NbNi4 (I4/m)

This crystal was modelled from WNi4 (I4/m) by replacing W by Nb.

How was it computed?
We optimised the atoms and lattice with plane-wave PBEsol in VASP, keeping the symmetry. For comparison we relaxed it with the machine-learned potential MACE-MPA-0.

Computing times, on virtual CPUs of a shared server
Method | k-points | One run
PBEsol (VASP) | 11×11×11 | 2.1 min on 1 CPU
r2SCAN (VASP) | 11×11×11 | 3.4 min on 6 CPUs
MACE-MPA-0 | n/a | under 1 s on 1 CPU
One run is the wall time to compute the 5-atom cell from scratch, at fixed geometry with those k-points, plus any analysis of its bands, orbitals and charges, which differs between methods.

The density of states is a broadened average over interpolated bands, and can be 20% or more from the value at the Fermi level itself. The properties listed below are for a state with no moment on Ni.

Where are the atoms?
The crystal is tetragonal (I4/m). Its primitive cell in fractional coordinates:
a, b, c = 4.419, 4.419, 4.419 Å; α, β, γ = 99.22°, 99.22°, 132.8°
Ni 0.4042 0.8062 0.2104
Ni 0.1938 0.4042 0.5979
Ni 0.8062 0.5958 0.4021
Ni 0.5958 0.1938 0.7896
Nb 0 0 0

What does the calculation predict?
Property | PBEsol | MACE-MPA-0
Formation energy (eV/atom) | −0.231 | −0.217
Volume per atom (Å³) | 11.61 | 12.21
Bulk modulus (GPa) | 230 | 208
Density of states at E_F (states/eV per atom) | 1.09 | n/a
Shear modulus (GPa) | 81 | 84
Debye temperature from elasticity (K) | 434 | 445
Highest phonon at Γ (cm⁻¹) | 247 | 220

It has no band gap in PBEsol, and the states at the Fermi level are mainly Ni d.

What is known of its stability?
At 0 K, PBEsol finds no imaginary vibration at the zone centre.